Relaxed structures: NaCN4H3O

Sheets with different numbers of (001) layers were taken from layered NaCN4H3O, stacked as in the bulk. Each sheet stands free in vacuum, and its atoms and in-plane lattice relaxed.

A sheet of NaCN4H3O (Pmma), 1 layer, unstable to distortion according to a learned potential, relaxed in HSE06+D3 (VASP):
20
Lattice="5.899 0 0 0 6.1219 0 0 0 17.7393" pbc="T T F"
H 0.764 1.53 6.353
H 5.135 1.53 6.353
O 0 1.53 6.939
N 2.301 4.591 6.9
N 3.598 4.591 6.9
H 2.949 1.53 7.747
N 1.851 4.591 8.169
N 4.048 4.591 8.169
C 2.949 1.53 8.826
Na 0 0 8.87
Na 0 3.061 8.87
C 2.949 4.591 8.913
N 1.851 1.53 9.571
N 4.048 1.53 9.571
H 2.949 4.591 9.992
N 2.301 1.53 10.84
N 3.598 1.53 10.84
O 0 4.591 10.8
H 0.764 4.591 11.386
H 5.135 4.591 11.386

A sheet of NaCN4H3O (Pmma), 1 layer, unstable to distortion according to a learned potential, relaxed in rev-vdW-DF2 (VASP):
20
Lattice="5.9437 0 0 0 6.1013 0 0 0 17.7393" pbc="T T F"
H 0.772 1.525 6.33
H 5.172 1.525 6.33
O 0 1.525 6.926
N 2.314 4.576 6.933
N 3.629 4.576 6.933
H 2.972 1.525 7.683
N 1.862 4.576 8.22
N 4.081 4.576 8.22
C 2.972 1.525 8.771
Na 0 0 8.87
Na 0 3.051 8.87
C 2.972 4.576 8.968
N 1.862 1.525 9.519
N 4.081 1.525 9.519
H 2.972 4.576 10.057
N 2.314 1.525 10.806
N 3.629 1.525 10.806
O 0 4.576 10.813
H 0.772 4.576 11.409
H 5.172 4.576 11.409

A sheet of NaCN4H3O (Pmma), 1 layer, unstable to distortion according to a learned potential, relaxed in r2SCAN+D3(BJ) (VASP):
20
Lattice="5.8813 0 0 0 6.0226 0 0 0 17.7393" pbc="T T F"
H 0.765 1.506 6.386
H 5.117 1.506 6.386
N 2.287 4.517 6.902
N 3.595 4.517 6.902
O 0 1.506 6.976
H 2.941 1.506 7.731
N 1.835 4.517 8.183
N 4.046 4.517 8.183
C 2.941 1.506 8.811
Na 0 0 8.87
Na 0 3.011 8.87
C 2.941 4.517 8.928
N 1.835 1.506 9.556
N 4.046 1.506 9.556
H 2.941 4.517 10.009
N 2.287 1.506 10.838
N 3.595 1.506 10.838
O 0 4.517 10.763
H 0.765 4.517 11.353
H 5.117 4.517 11.353

A sheet of NaCN4H3O (Pmma), 2 layers, relaxed in HSE06+D3 (VASP):
40
Lattice="5.8351 0 0 0 6.1946 0 0 0 23.3272" pbc="T T F"
H 0.761 1.549 6.364
H 5.074 1.549 6.364
N 2.269 4.646 6.811
N 3.566 4.646 6.811
O 0 1.549 6.954
H 2.918 1.549 7.788
N 1.82 4.646 8.08
N 4.015 4.646 8.08
C 2.918 4.646 8.829
C 2.918 1.549 8.866
Na 0 3.147 8.857
Na 0 6.145 8.857
N 1.82 1.549 9.611
N 4.015 1.549 9.611
H 2.918 4.646 9.908
O 0 4.646 10.699
N 2.27 1.549 10.871
N 3.566 1.549 10.871
H 0.788 4.646 11.28
H 5.047 4.646 11.28
H 0.788 1.549 12.047
H 5.047 1.549 12.047
N 2.27 4.646 12.456
N 3.566 4.646 12.456
O 0 1.549 12.629
H 2.918 1.549 13.419
N 1.82 4.646 13.716
N 4.015 4.646 13.716
Na 0 0.05 14.47
C 2.918 1.549 14.499
Na 0 3.048 14.47
C 2.918 4.646 14.462
N 1.82 1.549 15.247
N 4.015 1.549 15.247
H 2.918 4.646 15.54
O 0 4.646 16.374
N 2.269 1.549 16.517
N 3.566 1.549 16.517
H 0.761 4.646 16.964
H 5.074 4.646 16.964

A sheet of NaCN4H3O (Pmma), 2 layers, relaxed in rev-vdW-DF2 (VASP):
40
Lattice="5.8778 0 0 0 6.1796 0 0 0 23.3272" pbc="T T F"
H 0.77 1.545 6.348
H 5.108 1.545 6.348
N 2.282 4.635 6.842
N 3.596 4.635 6.842
O 0 1.545 6.948
H 2.939 1.545 7.74
N 1.831 4.635 8.13
N 4.047 4.635 8.13
C 2.939 1.545 8.828
Na 0 3.136 8.86
C 2.939 4.635 8.882
Na 0 6.133 8.86
N 1.829 1.545 9.577
N 4.048 1.545 9.577
H 2.939 4.635 9.972
O 0 4.635 10.715
N 2.282 1.545 10.853
N 3.596 1.545 10.853
H 0.8 4.635 11.307
H 5.078 4.635 11.307
H 0.8 1.545 12.02
H 5.078 1.545 12.02
N 2.282 4.635 12.474
N 3.596 4.635 12.474
O 0 1.545 12.613
H 2.939 1.545 13.355
N 1.829 4.635 13.751
N 4.048 4.635 13.751
C 2.939 1.545 14.445
Na 0 0.047 14.468
Na 0 3.043 14.468
C 2.939 4.635 14.499
N 1.831 1.545 15.197
N 4.047 1.545 15.197
H 2.939 4.635 15.587
O 0 4.635 16.38
N 2.282 1.545 16.485
N 3.596 1.545 16.485
H 0.77 4.635 16.98
H 5.108 4.635 16.98

A sheet of NaCN4H3O (Pmma), 2 layers, relaxed in r2SCAN+D3(BJ) (VASP):
40
Lattice="5.8307 0 0 0 6.0894 0 0 0 23.3272" pbc="T T F"
H 0.762 1.522 6.425
H 5.068 1.522 6.425
N 2.262 4.567 6.842
N 3.569 4.567 6.842
O 0 1.522 7.018
H 2.915 1.522 7.787
N 1.811 4.567 8.124
N 4.019 4.567 8.124
C 2.915 1.522 8.866
Na 0 3.089 8.88
C 2.915 4.567 8.874
Na 0 6.045 8.88
N 1.81 1.522 9.613
N 4.02 1.522 9.613
H 2.915 4.567 9.956
O 0 4.567 10.705
N 2.262 1.522 10.883
N 3.569 1.522 10.883
H 0.791 4.567 11.29
H 5.04 4.567 11.29
H 0.791 1.522 12.038
H 5.04 1.522 12.038
N 2.262 4.567 12.444
N 3.569 4.567 12.444
O 0 1.522 12.622
H 2.915 1.522 13.372
N 1.81 4.567 13.715
N 4.02 4.567 13.715
Na 0 0.044 14.447
Na 0 3 14.447
C 2.915 1.522 14.453
C 2.915 4.567 14.461
N 1.811 1.522 15.203
N 4.019 1.522 15.203
H 2.915 4.567 15.54
O 0 4.567 16.31
N 2.262 1.522 16.485
N 3.569 1.522 16.485
H 0.762 4.567 16.903
H 5.068 4.567 16.903
